Relaxed structures: AgAl5Se8

In AgAl5Se8, every Se atom was replaced by S or Te. Each began in the structure of AgAl5Se8, and the atoms and the lattice relaxed within its symmetry.

AgAl5S8 (F-43m), relaxed in PBE (GPAW):
{"group": "F-43m", "cell": {"a": 10.189}, "sites": [["Ag", "4c", 0.25, 0.25, 0.25], ["Al", "4a", 0, 0, 0], ["Al", "16e", 0.1182, 0.1182, 0.6182], ["S", "16e", 0.1132, 0.1132, 0.3868], ["S", "16e", 0.1335, 0.1335, 0.8665]]}

AgAl5S8 (F-43m), held on the lattice of AgAl5Se8, relaxed in PBE (GPAW):
{"group": "F-43m", "cell": {"a": 10.793}, "sites": [["Ag", "4d", 0.25, 0.25, 0.75], ["Al", "4a", 0, 0, 0], ["Al", "16e", 0.1154, 0.1154, 0.3846], ["S", "16e", 0.1107, 0.1107, 0.6107], ["S", "16e", 0.1336, 0.1336, 0.1336]]}
